Relaxed structures: AsNS2F6

Hydrostatic pressure was applied to AsNS2F6. The atoms and the lattice relaxed at each pressure.

AsNS2F6 (C2/m), relaxed in HSE06+D3 (VASP) (doubtful: two programs disagree under rev-vdW-DF2):
{"group": "C2/m", "cell": {"a": 9.513, "b": 6.584, "c": 5.251, "beta": 91.01}, "sites": [["As", "2a", 0, 0, 0], ["F", "4i", 0.1044, 0, 0.7318], ["F", "8j", 0.1069, 0.1872, 0.1369], ["N", "2d", 0, 0.5, 0.5], ["S", "4i", 0.1405, 0.5, 0.6228]]}

AsNS2F6 (C2/m), relaxed in rev-vdW-DF2 (VASP) (doubtful: two programs disagree under rev-vdW-DF2):
{"group": "C2/m", "cell": {"a": 9.413, "b": 6.314, "c": 5.236, "beta": 90.69}, "sites": [["As", "2a", 0, 0, 0], ["F", "4i", 0.1033, 0, 0.7196], ["F", "8j", 0.112, 0.1988, 0.1333], ["N", "2d", 0, 0.5, 0.5], ["S", "4i", 0.1421, 0.5, 0.6296]]}

AsNS2F6 (C2/m), relaxed in r2SCAN+D3(BJ) (VASP) (doubtful: two programs disagree under rev-vdW-DF2):
{"group": "C2/m", "cell": {"a": 9.353, "b": 6.275, "c": 5.172, "beta": 90.46}, "sites": [["As", "2a", 0, 0, 0], ["F", "4i", 0.1034, 0, 0.7212], ["F", "8j", 0.1104, 0.1968, 0.1335], ["N", "2d", 0, 0.5, 0.5], ["S", "4i", 0.1422, 0.5, 0.6288]]}

AsNS2F6 (C2/m), relaxed in vdW-DF3-opt1 (Quantum ESPRESSO):
{"group": "C2/m", "cell": {"a": 9.334, "b": 6.247, "c": 5.218, "beta": 90.73}, "sites": [["As", "2a", 0, 0, 0], ["F", "4i", 0.1043, 0, 0.7172], ["F", "8j", 0.1137, 0.2015, 0.1341], ["N", "2d", 0, 0.5, 0.5], ["S", "4i", 0.1441, 0.5, 0.6314]]}

AsNS2F6 (C2/m), at 2 GPa, relaxed in HSE06+D3 (VASP):
{"group": "C2/m", "cell": {"a": 9.257, "b": 6.248, "c": 5.102, "beta": 90.01}, "sites": [["As", "2a", 0, 0, 0], ["F", "4i", 0.1032, 0, 0.2839], ["F", "8j", 0.1116, 0.1968, 0.8683], ["N", "2d", 0, 0.5, 0.5], ["S", "4i", 0.1428, 0.5, 0.3738]]}

AsNS2F6 (C2/m), at 2 GPa, relaxed in rev-vdW-DF2 (VASP):
{"group": "C2/m", "cell": {"a": 9.216, "b": 5.999, "c": 5.154, "beta": 90.26}, "sites": [["As", "2a", 0, 0, 0], ["F", "4i", 0.1017, 0, 0.7098], ["F", "8j", 0.1158, 0.2088, 0.1287], ["N", "2d", 0, 0.5, 0.5], ["S", "4i", 0.1455, 0.5, 0.6274]]}

AsNS2F6 (C2/m), at 2 GPa, relaxed in r2SCAN+D3(BJ) (VASP):
{"group": "C2/m", "cell": {"a": 9.171, "b": 5.988, "c": 5.1, "beta": 90.03}, "sites": [["As", "2a", 0, 0, 0], ["F", "4i", 0.1014, 0, 0.7115], ["F", "8j", 0.1142, 0.2058, 0.1285], ["N", "2d", 0, 0.5, 0.5], ["S", "4i", 0.1451, 0.5, 0.627]]}

AsNS2F6 (C2/m), at 2 GPa, relaxed in vdW-DF3-opt1 (Quantum ESPRESSO):
{"group": "C2/m", "cell": {"a": 9.159, "b": 5.934, "c": 5.152, "beta": 90.36}, "sites": [["As", "2a", 0, 0, 0], ["F", "4i", 0.1024, 0, 0.7084], ["F", "8j", 0.1172, 0.2118, 0.1293], ["N", "2d", 0, 0.5, 0.5], ["S", "4i", 0.1474, 0.5, 0.6284]]}

AsNS2F6 (C2/m), at 4 GPa, relaxed in HSE06+D3 (VASP):
{"group": "C2/m", "cell": {"a": 9.111, "b": 5.98, "c": 5.064, "beta": 90.14}, "sites": [["As", "2a", 0, 0, 0], ["F", "4i", 0.1013, 0, 0.2903], ["F", "8j", 0.1147, 0.2052, 0.8725], ["N", "2d", 0, 0.5, 0.5], ["S", "4i", 0.1454, 0.5, 0.3756]]}

AsNS2F6 (C2/m), at 4 GPa, relaxed in rev-vdW-DF2 (VASP):
{"group": "C2/m", "cell": {"a": 9.081, "b": 5.756, "c": 5.143, "beta": 90.36}, "sites": [["As", "2a", 0, 0, 0], ["F", "4i", 0.1, 0, 0.7064], ["F", "8j", 0.1183, 0.2173, 0.1253], ["N", "2d", 0, 0.5, 0.5], ["S", "4i", 0.1487, 0.5, 0.6232]]}

AsNS2F6 (C2/m), at 4 GPa, relaxed in r2SCAN+D3(BJ) (VASP):
{"group": "C2/m", "cell": {"a": 9.038, "b": 5.75, "c": 5.099, "beta": 90.17}, "sites": [["As", "2a", 0, 0, 0], ["F", "4i", 0.0995, 0, 0.7085], ["F", "8j", 0.1169, 0.2141, 0.1248], ["N", "2d", 0, 0.5, 0.5], ["S", "4i", 0.1483, 0.5, 0.6229]]}

AsNS2F6 (C2/m), at 4 GPa, relaxed in vdW-DF3-opt1 (Quantum ESPRESSO):
{"group": "C2/m", "cell": {"a": 9.031, "b": 5.692, "c": 5.152, "beta": 90.51}, "sites": [["As", "2a", 0, 0, 0], ["F", "4i", 0.1006, 0, 0.7056], ["F", "8j", 0.1196, 0.2206, 0.1258], ["N", "2d", 0, 0.5, 0.5], ["S", "4i", 0.1507, 0.5, 0.6236]]}

AsNS2F6 (C2/m), at 8 GPa, relaxed in HSE06+D3 (VASP) (doubtful: two programs disagree under rev-vdW-DF2):
{"group": "C2/m", "cell": {"a": 8.884, "b": 5.551, "c": 5.109, "beta": 90.5}, "sites": [["As", "2a", 0, 0, 0], ["F", "4i", 0.0978, 0, 0.7084], ["F", "8j", 0.119, 0.2208, 0.1215], ["N", "2d", 0, 0.5, 0.5], ["S", "4i", 0.1514, 0.5, 0.616]]}

AsNS2F6 (C2/m), at 8 GPa, relaxed in rev-vdW-DF2 (VASP) (doubtful: two programs disagree under rev-vdW-DF2):
{"group": "C2/m", "cell": {"a": 8.874, "b": 5.407, "c": 5.166, "beta": 90.91}, "sites": [["As", "2a", 0, 0, 0], ["F", "4i", 0.0968, 0, 0.7045], ["F", "8j", 0.1219, 0.2312, 0.1205], ["N", "2d", 0, 0.5, 0.5], ["S", "4i", 0.1546, 0.5, 0.6144]]}

AsNS2F6 (C2/m), at 8 GPa, relaxed in r2SCAN+D3(BJ) (VASP) (doubtful: two programs disagree under rev-vdW-DF2):
{"group": "C2/m", "cell": {"a": 8.835, "b": 5.403, "c": 5.132, "beta": 90.72}, "sites": [["As", "2a", 0, 0, 0], ["F", "4i", 0.0962, 0, 0.707], ["F", "8j", 0.1206, 0.2278, 0.1195], ["N", "2d", 0, 0.5, 0.5], ["S", "4i", 0.154, 0.5, 0.6143]]}

AsNS2F6 (C2/m), at 8 GPa, relaxed in vdW-DF3-opt1 (Quantum ESPRESSO):
{"group": "C2/m", "cell": {"a": 8.833, "b": 5.362, "c": 5.172, "beta": 91.01}, "sites": [["As", "2a", 0, 0, 0], ["F", "4i", 0.0975, 0, 0.7036], ["F", "8j", 0.1231, 0.2341, 0.1211], ["N", "2d", 0, 0.5, 0.5], ["S", "4i", 0.1565, 0.5, 0.6147]]}
